Relaxed structures: HfZrC2

In HfZrC2, every C atom was replaced by B, N or Ge. Each began in the structure of HfZrC2, and the atoms and the lattice relaxed within its symmetry.

HfZrC2 (P4/mmm), relaxed in PBE (VASP):
{"group": "P4/mmm", "cell": {"a": 3.309, "c": 4.676}, "sites": [["C", "1b", 0, 0, 0.5], ["C", "1c", 0.5, 0.5, 0], ["Hf", "1d", 0.5, 0.5, 0.5], ["Zr", "1a", 0, 0, 0]]}

HfZrC2 (P4/mmm), relaxed in LAK (VASP):
{"group": "P4/mmm", "cell": {"a": 3.327, "c": 4.702}, "sites": [["C", "1b", 0, 0, 0.5], ["C", "1c", 0.5, 0.5, 0], ["Hf", "1d", 0.5, 0.5, 0.5], ["Zr", "1a", 0, 0, 0]]}

HfZrB2 (P4/mmm), relaxed in LAK (VASP):
{"group": "P4/mmm", "cell": {"a": 3.465, "c": 4.908}, "sites": [["B", "1b", 0, 0, 0.5], ["B", "1c", 0.5, 0.5, 0], ["Hf", "1d", 0.5, 0.5, 0.5], ["Zr", "1a", 0, 0, 0]]}

HfZrN2 (P4/mmm), relaxed in LAK (VASP):
{"group": "P4/mmm", "cell": {"a": 3.244, "c": 4.585}, "sites": [["Hf", "1d", 0.5, 0.5, 0.5], ["N", "1b", 0, 0, 0.5], ["N", "1c", 0.5, 0.5, 0], ["Zr", "1a", 0, 0, 0]]}

HfZrGe2 (P4/mmm), relaxed in LDA (GPAW):
{"group": "P4/mmm", "cell": {"a": 3.778, "c": 5.344}, "sites": [["Ge", "1b", 0, 0, 0.5], ["Ge", "1c", 0.5, 0.5, 0], ["Hf", "1d", 0.5, 0.5, 0.5], ["Zr", "1a", 0, 0, 0]]}

HfZrGe2 (P4/mmm), relaxed in LAK (VASP):
{"group": "P4/mmm", "cell": {"a": 3.886, "c": 5.493}, "sites": [["Ge", "1b", 0, 0, 0.5], ["Ge", "1c", 0.5, 0.5, 0], ["Hf", "1d", 0.5, 0.5, 0.5], ["Zr", "1a", 0, 0, 0]]}

HfZrN2 (P4/mmm), held on the lattice of HfZrC2, relaxed in PBE (VASP):
{"group": "P4/mmm", "cell": {"a": 3.309, "c": 4.676}, "sites": [["Hf", "1d", 0.5, 0.5, 0.5], ["N", "1b", 0, 0, 0.5], ["N", "1c", 0.5, 0.5, 0], ["Zr", "1a", 0, 0, 0]]}

HfZrN2 (P4/mmm), held on the lattice of HfZrC2, relaxed in LAK (VASP):
{"group": "P4/mmm", "cell": {"a": 3.327, "c": 4.702}, "sites": [["Hf", "1d", 0.5, 0.5, 0.5], ["N", "1b", 0, 0, 0.5], ["N", "1c", 0.5, 0.5, 0], ["Zr", "1a", 0, 0, 0]]}
